Relaxed structures: Mg4GeSiO8

One point defect at a time was put into Mg4GeSiO8: O vacancy (site 3 of 4); Mg vacancy (site 1 of 2). The perfect cell has 28 atoms. Its lattice was held, and the atoms relaxed.

A neutral Mg vacancy (site 1 of 2) in Mg4GeSiO8 (P3m1), 28-atom cell, spin-polarized, relaxed in PBEsol (VASP):
27
Lattice="5.9684 0 0 -2.9842 5.1688 0 0 0 9.7419" pbc="T T T"
Ge 2.984 1.661 0.325
O 1.504 0.994 1.037
O 4.465 0.994 1.037
O 2.984 3.273 1.107
O 0 3.347 1.256
Mg -1.472 2.666 2.417
Mg 1.472 2.666 2.417
O 2.984 1.868 3.434
O 0 1.988 3.823
O -1.356 4.164 3.93
O 1.356 4.164 3.93
Si 0 3.471 4.564
Mg 0 0.03 4.937
Ge 2.984 1.74 5.14
O 1.624 0.94 5.996
O 4.345 0.94 5.996
O 2.984 3.303 6.042
O 0 3.438 6.197
Mg -1.486 2.576 7.293
Mg 1.486 2.576 7.293
Mg 0 5.145 7.289
O 2.984 1.694 8.326
O 0 1.917 8.62
O -1.295 4.168 8.664
O 1.295 4.168 8.664
Si 0 3.405 9.387
Mg 2.984 5.081 9.716
